Relaxed structures: CoGe

Biaxial strain was applied to CoGe in the (111) plane. Positive strain is tensile. The atoms and the rest of the lattice relaxed, so that the only stress is the imposed one.

CoGe (P213), relaxed in optPBE-vdW (VASP):
{"group": "P2_13", "cell": {"a": 4.656}, "sites": [["Co", "4a", 0.1163, 0.1163, 0.1163], ["Ge", "4a", 0.0886, 0.5886, 0.9114]]}

CoGe (P213), -0.75% biaxial strain in the (111) plane, relaxed in r2SCAN (VASP):
{"group": "R3", "cell": {"a": 6.427, "c": 7.975}, "sites": [["Co", "3a", 0, 0, 0.1125], ["Co", "9b", 0.0926, 0.6836, 0.2962], ["Ge", "3a", 0, 0, 0.4097], ["Ge", "9b", 0.0469, 0.2734, 0.8631]]}

CoGe (P213), -0.75% biaxial strain in the (111) plane, relaxed in PBEsol (GPAW):
{"group": "R3", "cell": {"a": 6.422, "c": 7.973}, "sites": [["Co", "3a", 0, 0, 0.6107], ["Co", "9b", 0.0937, 0.6858, 0.7968], ["Ge", "3a", 0, 0, 0.9091], ["Ge", "9b", 0.0462, 0.2731, 0.3633]]}

CoGe (P213), -0.75% biaxial strain in the (111) plane, relaxed in optPBE-vdW (VASP):
{"group": "R3", "cell": {"a": 6.536, "c": 8.107}, "sites": [["Co", "3a", 0, 0, 0.1154], ["Co", "9b", 0.0907, 0.6799, 0.2952], ["Ge", "3a", 0, 0, 0.4107], ["Ge", "9b", 0.0482, 0.2741, 0.8627]]}

CoGe (P213), +0.75% biaxial strain in the (111) plane, relaxed in r2SCAN (VASP):
{"group": "R3", "cell": {"a": 6.524, "c": 7.89}, "sites": [["Co", "3a", 0, 0, 0.886], ["Co", "9b", 0.0143, 0.7563, 0.3717], ["Ge", "3a", 0, 0, 0.5889], ["Ge", "9b", 0.107, 0.3929, 0.8033]]}

CoGe (P213), +0.75% biaxial strain in the (111) plane, relaxed in PBEsol (GPAW):
{"group": "R3", "cell": {"a": 6.519, "c": 7.88}, "sites": [["Co", "3a", 0, 0, 0.8881], ["Co", "9b", 0.0172, 0.7577, 0.371], ["Ge", "3a", 0, 0, 0.5895], ["Ge", "9b", 0.1066, 0.3934, 0.8032]]}

CoGe (P213), +0.75% biaxial strain in the (111) plane, relaxed in optPBE-vdW (VASP):
{"group": "R3", "cell": {"a": 6.635, "c": 8.025}, "sites": [["Co", "3a", 0, 0, 0.3827], ["Co", "9b", 0.0097, 0.754, 0.8728], ["Ge", "3a", 0, 0, 0.0877], ["Ge", "9b", 0.1078, 0.3921, 0.3037]]}

CoGe (P213), +1.5% biaxial strain in the (111) plane, relaxed in r2SCAN (VASP):
{"group": "R3", "cell": {"a": 6.572, "c": 7.851}, "sites": [["Co", "3a", 0, 0, 0.8853], ["Co", "9b", 0.0127, 0.7547, 0.3723], ["Ge", "3a", 0, 0, 0.5881], ["Ge", "9b", 0.1071, 0.3927, 0.8032]]}

CoGe (P213), +1.5% biaxial strain in the (111) plane, relaxed in PBEsol (GPAW):
{"group": "R3", "cell": {"a": 6.568, "c": 7.838}, "sites": [["Co", "3a", 0, 0, 0.8875], ["Co", "9b", 0.016, 0.7562, 0.3715], ["Ge", "3a", 0, 0, 0.5887], ["Ge", "9b", 0.1066, 0.3932, 0.8031]]}

CoGe (P213), +1.5% biaxial strain in the (111) plane, relaxed in optPBE-vdW (VASP):
{"group": "R3", "cell": {"a": 6.685, "c": 7.989}, "sites": [["Co", "3a", 0, 0, 0.8819], ["Co", "9b", 0.0076, 0.7522, 0.3735], ["Ge", "3a", 0, 0, 0.5868], ["Ge", "9b", 0.1081, 0.3918, 0.8036]]}

CoGe (P213), +1.5% biaxial strain in the (111) plane, other dimensions held, relaxed in r2SCAN (VASP):
{"group": "R3", "cell": {"a": 6.572, "c": 7.931}, "sites": [["Co", "3a", 0, 0, 0.8837], ["Co", "9b", 0.0108, 0.7544, 0.3726], ["Ge", "3a", 0, 0, 0.5881], ["Ge", "9b", 0.1075, 0.3924, 0.8035]]}

CoGe (P213), +1.5% biaxial strain in the (111) plane, other dimensions held, relaxed in PBEsol (GPAW):
{"group": "R3", "cell": {"a": 6.568, "c": 7.925}, "sites": [["Co", "3a", 0, 0, 0.8861], ["Co", "9b", 0.0144, 0.7562, 0.3717], ["Ge", "3a", 0, 0, 0.5888], ["Ge", "9b", 0.107, 0.393, 0.8033]]}

CoGe (P213), +1.5% biaxial strain in the (111) plane, other dimensions held, relaxed in optPBE-vdW (VASP):
{"group": "R3", "cell": {"a": 6.685, "c": 8.066}, "sites": [["Co", "3a", 0, 0, 0.88], ["Co", "9b", 0.0056, 0.7518, 0.3739], ["Ge", "3a", 0, 0, 0.5867], ["Ge", "9b", 0.1085, 0.3915, 0.8039]]}
